Relaxed structures: TaW3Si8

In TaW3Si8, every Ta atom was replaced by Ti or Nb. Each began in the structure of TaW3Si8, and the atoms and the lattice relaxed within its symmetry.

TaW3Si8 (Pmmm), relaxed in r2SCAN (our DFT code):
{"group": "Pmmm", "cell": {"a": 3.223, "b": 6.447, "c": 7.891}, "sites": [["Si", "2q", 0, 0, 0.3349], ["Si", "2r", 0, 0.5, 0.3361], ["Si", "4v", 0.5, 0.2464, 0.1676], ["Ta", "1e", 0, 0.5, 0], ["W", "1a", 0, 0, 0], ["W", "2p", 0.5, 0.2483, 0.5]]}

TaW3Si8 (Pmmm), relaxed in PBEsol (our DFT code):
{"group": "Pmmm", "cell": {"a": 3.212, "b": 6.431, "c": 7.9}, "sites": [["Si", "2q", 0, 0, 0.3346], ["Si", "2r", 0, 0.5, 0.3358], ["Si", "4v", 0.5, 0.2468, 0.1677], ["Ta", "1e", 0, 0.5, 0], ["W", "1a", 0, 0, 0], ["W", "2p", 0.5, 0.2483, 0.5]]}

TaW3Si8 (Pmmm), relaxed in AM05 (Quantum ESPRESSO):
{"group": "Pmmm", "cell": {"a": 3.206, "b": 6.421, "c": 7.902}, "sites": [["Si", "2q", 0, 0, 0.3344], ["Si", "2r", 0, 0.5, 0.3356], ["Si", "4v", 0.5, 0.2468, 0.168], ["Ta", "1e", 0, 0.5, 0], ["W", "1a", 0, 0, 0], ["W", "2p", 0.5, 0.2483, 0.5]]}

TaW3Si8 (Pmmm), relaxed in MS-PBEl (VASP):
{"group": "Pmmm", "cell": {"a": 3.217, "b": 6.446, "c": 7.921}, "sites": [["Si", "2q", 0, 0, 0.3346], ["Si", "2r", 0, 0.5, 0.3357], ["Si", "4v", 0.5, 0.2466, 0.1679], ["Ta", "1e", 0, 0.5, 0], ["W", "1a", 0, 0, 0], ["W", "2p", 0.5, 0.2482, 0.5]]}

TaW3Si8 (Pmmm), relaxed in SCAN (VASP):
{"group": "Pmmm", "cell": {"a": 3.204, "b": 6.422, "c": 7.889}, "sites": [["Si", "2q", 0, 0, 0.3354], ["Si", "2r", 0, 0.5, 0.3362], ["Si", "4v", 0.5, 0.246, 0.1674], ["Ta", "1e", 0, 0.5, 0], ["W", "1a", 0, 0, 0], ["W", "2p", 0.5, 0.2483, 0.5]]}

TaW3Si8 (Pmmm), relaxed in HSE12s (our DFT code):
{"group": "Pmmm", "cell": {"a": 3.21, "b": 6.43, "c": 7.877}, "sites": [["Si", "2q", 0, 0, 0.3353], ["Si", "2r", 0, 0.5, 0.3366], ["Si", "4v", 0.5, 0.2458, 0.1677], ["Ta", "1e", 0, 0.5, 0], ["W", "1a", 0, 0, 0], ["W", "2p", 0.5, 0.2481, 0.5]]}

TaW3Si8 (Pmmm), relaxed in HSE06 (our DFT code):
{"group": "Pmmm", "cell": {"a": 3.216, "b": 6.44, "c": 7.89}, "sites": [["Si", "2q", 0, 0, 0.3353], ["Si", "2r", 0, 0.5, 0.3365], ["Si", "4v", 0.5, 0.246, 0.1676], ["Ta", "1e", 0, 0.5, 0], ["W", "1a", 0, 0, 0], ["W", "2p", 0.5, 0.2481, 0.5]]}

TiW3Si8 (Pmmm), relaxed in PBEsol (our DFT code):
{"group": "Pmmm", "cell": {"a": 3.196, "b": 6.402, "c": 7.891}, "sites": [["Si", "2q", 0, 0, 0.3335], ["Si", "2r", 0, 0.5, 0.334], ["Si", "4v", 0.5, 0.2501, 0.1654], ["Ti", "1e", 0, 0.5, 0], ["W", "1a", 0, 0, 0], ["W", "2p", 0.5, 0.2486, 0.5]]}

TiW3Si8 (Pmmm), relaxed in HSE12s (our DFT code):
{"group": "Pmmm", "cell": {"a": 3.195, "b": 6.398, "c": 7.868}, "sites": [["Si", "2q", 0, 0, 0.3341], ["Si", "2r", 0, 0.5, 0.335], ["Si", "4v", 0.5, 0.2491, 0.1653], ["Ti", "1e", 0, 0.5, 0], ["W", "1a", 0, 0, 0], ["W", "2p", 0.5, 0.2485, 0.5]]}

NbW3Si8 (Pmmm), relaxed in PBEsol (our DFT code):
{"group": "Pmmm", "cell": {"a": 3.213, "b": 6.428, "c": 7.908}, "sites": [["Nb", "1e", 0, 0.5, 0], ["Si", "2q", 0, 0, 0.3345], ["Si", "2r", 0, 0.5, 0.3358], ["Si", "4v", 0.5, 0.2472, 0.1676], ["W", "1a", 0, 0, 0], ["W", "2p", 0.5, 0.2483, 0.5]]}

NbW3Si8 (Pmmm), relaxed in AM05 (Quantum ESPRESSO):
{"group": "Pmmm", "cell": {"a": 3.207, "b": 6.417, "c": 7.908}, "sites": [["Nb", "1e", 0, 0.5, 0], ["Si", "2q", 0, 0, 0.3343], ["Si", "2r", 0, 0.5, 0.3356], ["Si", "4v", 0.5, 0.2473, 0.1678], ["W", "1a", 0, 0, 0], ["W", "2p", 0.5, 0.2484, 0.5]]}

NbW3Si8 (Pmmm), relaxed in MS-PBEl (VASP):
{"group": "Pmmm", "cell": {"a": 3.218, "b": 6.444, "c": 7.932}, "sites": [["Nb", "1e", 0, 0.5, 0], ["Si", "2q", 0, 0, 0.3345], ["Si", "2r", 0, 0.5, 0.3359], ["Si", "4v", 0.5, 0.2468, 0.1678], ["W", "1a", 0, 0, 0], ["W", "2p", 0.5, 0.2483, 0.5]]}

NbW3Si8 (Pmmm), relaxed in SCAN (VASP):
{"group": "Pmmm", "cell": {"a": 3.209, "b": 6.428, "c": 7.907}, "sites": [["Nb", "1e", 0, 0.5, 0], ["Si", "2q", 0, 0, 0.3356], ["Si", "2r", 0, 0.5, 0.3368], ["Si", "4v", 0.5, 0.2452, 0.1677], ["W", "1a", 0, 0, 0], ["W", "2p", 0.5, 0.2481, 0.5]]}

NbW3Si8 (Pmmm), relaxed in HSE12s (our DFT code):
{"group": "Pmmm", "cell": {"a": 3.21, "b": 6.425, "c": 7.882}, "sites": [["Nb", "1e", 0, 0.5, 0], ["Si", "2q", 0, 0, 0.3351], ["Si", "2r", 0, 0.5, 0.3366], ["Si", "4v", 0.5, 0.2466, 0.1672], ["W", "1a", 0, 0, 0], ["W", "2p", 0.5, 0.2482, 0.5]]}

NbW3Si8 (Pmmm), relaxed in HSE06 (our DFT code):
{"group": "Pmmm", "cell": {"a": 3.216, "b": 6.435, "c": 7.896}, "sites": [["Nb", "1e", 0, 0.5, 0], ["Si", "2q", 0, 0, 0.335], ["Si", "2r", 0, 0.5, 0.3365], ["Si", "4v", 0.5, 0.2467, 0.1671], ["W", "1a", 0, 0, 0], ["W", "2p", 0.5, 0.2482, 0.5]]}
